Computed properties of Sr4Zn3Si (Pmm2)

This crystal was modelled from Sr4Ga3Si (Pmm2) by replacing Ga by Zn.

Method
The geometry is from r2SCAN (VASP, 450 eV cutoff) under symmetry constraints. Values from PBEsol (GPAW), the machine-learned potential PET-MAD-S 1.6 and optPBE-vdW (VASP) follow a separate relaxation.

Computing times, on virtual CPUs of a shared Intel Xeon server
Method | k-points | One run
r2SCAN (VASP) | 9×9×4 | not given
PBEsol (GPAW) | 9×9×4 | 3.5 min on 4 CPUs
optPBE-vdW (VASP) | 9×9×4 | not given
PET-MAD-S 1.6 | n/a | under 1 s on 1 CPU
One run is the wall time to compute the 8-atom cell from scratch, at fixed geometry with those k-points, plus any analysis of its bands, orbitals and charges, which differs between methods.

optPBE-vdW is a nonlocal van der Waals functional whose exchange was fitted to molecular dimers. The density of states is a broadened average over interpolated bands, and can be 20% or more from the value at the Fermi level itself.

Structure
Orthorhombic, Pmm2 (No. 25), with a = 4.422 Å, b = 4.668 Å, c = 11.860 Å
Si 1d (1/2, 1/2, 0.0739)
Zn 1a (0, 0, 0.6975), 1b (0, 1/2, 0.1895), 1c (1/2, 0, 0.5907)
Sr 1a (0, 0, 0.0005), 1b (0, 1/2, 0.4961), 1c (1/2, 0, 0.2721), 1d (1/2, 1/2, 0.7917)

Properties
Formation energy (eV/atom): r2SCAN gives −0.282, PBEsol gives −0.232, PET-MAD-S 1.6 gives −0.299, optPBE-vdW gives −0.314
Volume per atom (Å³): r2SCAN gives 30.60, PBEsol gives 29.47, PET-MAD-S 1.6 gives 30.54, optPBE-vdW gives 30.84
Bulk modulus (GPa): PET-MAD-S 1.6 gives 29
Density of states at E_F (states/eV per atom): r2SCAN gives 0.68, PBEsol gives 0.76, optPBE-vdW gives 0.78

It has no band gap in r2SCAN, and the states at the Fermi level are mainly Zn p and Sr d.

Stability
At 0 K, PET-MAD-S 1.6 finds no imaginary vibration in a supercell of 64 atoms.